Relaxed structures: Si2CGe

Films of Si2CGe with (11-20) faces were cut to different thicknesses. Each has the bulk's composition, and bare surfaces. Indices refer to the conventional cell of the ordered crystal (R3m). The in-plane lattice was held at the bulk's, and all atoms relaxed.

Si2CGe (R3m), relaxed in PBE (GPAW):
{"group": "R3m", "cell": {"a": 3.433, "c": 18.073}, "sites": [["C", "3a", 0, 0, 0.4994], ["Ge", "3a", 0, 0, 0.9952], ["Si", "3a", 0, 0, 0.3933], ["Si", "3a", 0, 0, 0.8622]]}

The (11-20) surface of Si2CGe (R3m), 3.4 Å film, relaxed in PBE (GPAW):
8
Lattice="6.3416 0.0117 0 -1.8702 5.6467 0 0 0 14.7177" pbc="T T F"
Ge -0.756 2.694 5.881
C 1.506 5.551 6.998
Si 5.027 0.703 7.189
Si 1.113 3.777 7.161
Si 4.091 3.527 7.528
Si 2.049 0.953 7.556
C 2.441 2.728 7.72
Ge -1.691 5.517 8.837

The (11-20) surface of Si2CGe (R3m), 5.2 Å film, relaxed in PBE (GPAW):
12
Lattice="6.3416 0.0117 0 -1.8702 5.6467 0 0 0 16.4354" pbc="T T F"
Ge -0.963 3.091 5.83
Si 4.966 0.817 6.635
C 1.528 5.567 6.782
Si 1.159 3.737 7.006
Si 2.43 0.689 8.218
C 2.327 2.662 8.218
Si 4.217 3.005 8.218
Ge -1.685 5.394 8.218
Si 1.159 3.737 9.429
C 1.528 5.567 9.653
Si 4.966 0.817 9.8
Ge -0.963 3.091 10.605

The (11-20) surface of Si2CGe (R3m), 6.9 Å film, relaxed in PBE (GPAW):
16
Lattice="6.3416 0.0117 0 -1.8702 5.6467 0 0 0 18.153" pbc="T T F"
Ge -0.97 3.056 5.67
Si 4.933 0.874 6.689
C 1.499 5.567 6.914
Si 1.16 3.754 7.007
Si 4.202 3.171 7.937
C 2.312 2.756 8.175
Ge -1.752 5.526 8.238
Si 2.397 0.746 8.275
Ge -0.817 2.703 9.915
Si 1.462 3.569 9.878
C 1.377 5.58 9.978
Si 5.137 0.347 10.216
Si 2.095 0.931 11.146
C 2.434 2.743 11.239
Si 3.998 3.698 11.464
Ge -0.035 0.233 12.483
